Relaxed structures: MgGeAs2

In MgGeAs2, one As atom in 16 was replaced by Cl or Bi. All runs used one cell of 32 atoms, in which the atoms and the lattice relaxed.

Cl substituting for As in MgGeAs2 (I-42d), 1 in 16, spin-polarized, relaxed in r2SCAN (VASP):
32
Lattice="5.9137 6.007 -0.0656 -5.9137 6.007 0.0656 5.7914 0 11.2284" pbc="T T T"
Mg 0.011 11.925 0.068
As 1.646 4.539 1.321
As -1.511 7.517 1.33
As 1.702 10.403 1.341
As 4.351 7.467 1.422
Ge -2.864 5.973 2.662
Mg -0.043 3.187 2.77
Ge 2.94 6.005 2.793
Mg 0.028 9.023 2.825
Cl 1.433 2.018 4.219
As 4.437 4.665 4.171
As 1.433 7.317 4.219
As -1.572 4.665 4.266
Ge -0.075 6.005 5.644
Mg 2.837 9.023 5.612
Mg 2.908 3.187 5.668
Ge 5.73 5.973 5.776
As 4.428 1.46 6.95
As 7.077 4.396 7.031
As 1.219 4.539 7.117
As 4.376 7.517 7.108
Mg 8.768 5.918 8.304
Ge 5.776 2.887 8.435
Ge 5.81 8.994 8.423
Mg 2.827 5.985 8.56
As 7.329 7.586 9.71
As 4.328 4.261 9.833
As 4.328 10.339 9.833
As 1.328 7.586 9.956
Mg 5.829 5.985 11.106
Ge 8.794 8.894 11.166
Ge 2.847 8.994 11.243

Cl substituting for As in MgGeAs2 (I-42d), 1 in 16, spin-polarized, relaxed in PBEsol (VASP):
32
Lattice="5.9241 6.0159 -0.064 -5.9241 6.0159 0.064 5.804 0 11.1796" pbc="T T T"
Mg 0.015 11.926 0.083
As 1.649 4.541 1.313
As -1.492 7.548 1.325
As 4.36 7.472 1.418
As 1.732 10.43 1.354
Ge -2.869 6.026 2.666
Mg -0.042 3.187 2.759
Ge 2.942 6.01 2.78
Mg 0.043 9.055 2.822
Cl 1.436 1.957 4.2
As -1.574 4.681 4.244
As 4.446 4.681 4.156
As 1.436 7.323 4.2
Mg 2.914 3.187 5.642
Ge -0.07 6.01 5.621
Mg 2.829 9.055 5.578
Ge 5.741 6.026 5.735
As 4.436 1.456 6.919
As 7.064 4.414 6.983
As 1.223 4.541 7.088
As 4.364 7.548 7.076
Mg 8.781 5.91 8.254
Ge 5.79 2.882 8.395
Ge 5.818 9.004 8.388
Mg 2.839 5.987 8.53
As 7.344 7.59 9.658
As 4.338 4.255 9.79
As 4.338 10.356 9.79
As 1.332 7.59 9.922
Mg 5.837 5.987 11.051
Ge 8.81 8.898 11.121
Ge 2.858 9.004 11.193

Bi substituting for As in MgGeAs2 (I-42d), 1 in 16, relaxed in r2SCAN (VASP):
32
Lattice="6.0156 5.9832 -0.0143 -6.0156 5.9832 0.0143 5.9888 0 11.1561" pbc="T T T"
Ge -2.971 8.963 0.016
Mg 0.006 11.927 0.032
As 1.688 4.517 1.337
As 4.32 7.437 1.345
As -1.576 7.46 1.346
As 1.694 10.434 1.373
Mg -0.157 3.148 2.57
Ge -2.933 5.958 2.724
Ge 2.988 5.982 2.798
Mg 0.009 8.98 2.788
Bi 1.494 1.544 4.185
As -1.509 4.626 4.195
As 4.497 4.626 4.175
As 1.494 7.331 4.185
Ge 0 5.982 5.573
Ge 5.92 5.958 5.646
Mg 2.979 8.98 5.583
Mg 3.145 3.148 5.801
As 4.683 1.454 7.012
As 1.299 4.517 7.034
As 7.309 4.451 6.983
As 4.563 7.46 7.024
Mg 8.997 5.943 8.324
Ge 6.023 2.94 8.407
Ge 5.959 8.963 8.354
Mg 2.954 5.978 8.46
As 7.497 7.612 9.672
As 4.488 4.284 9.763
As 4.488 10.315 9.763
As 1.479 7.612 9.854
Mg 6.023 5.978 11.067
Ge 8.969 8.923 11.106

Bi substituting for As in MgGeAs2 (I-42d), 1 in 16, relaxed in PBEsol (VASP):
32
Lattice="6.0375 5.9961 -0.0155 -6.0375 5.9961 0.0155 6.0083 0 11.0783" pbc="T T T"
Ge -2.973 8.977 0.02
Mg 0.012 11.943 0.038
As 1.704 4.524 1.323
As 4.332 7.441 1.329
As -1.575 7.469 1.337
As 1.712 10.458 1.371
Mg -0.171 3.166 2.523
Ge -2.945 5.984 2.717
Ge 2.996 5.995 2.781
Mg 0.009 9.004 2.766
As 4.513 4.639 4.144
Bi 1.498 1.573 4.156
As -1.516 4.639 4.168
As 1.498 7.35 4.156
Ge 0.001 5.995 5.531
Mg 2.988 9.004 5.546
Ge 5.942 5.984 5.595
Mg 3.168 3.166 5.789
As 7.322 4.462 6.926
As 4.703 1.445 6.968
As 1.293 4.524 6.99
As 4.572 7.469 6.975
Ge 6.045 2.941 8.349
Mg 9.022 5.947 8.259
Ge 5.97 8.977 8.293
Mg 2.957 5.985 8.411
As 7.523 7.629 9.594
As 4.503 4.285 9.695
As 4.503 10.336 9.695
As 1.483 7.629 9.796
Mg 6.048 5.985 10.98
Ge 8.998 8.938 11.027
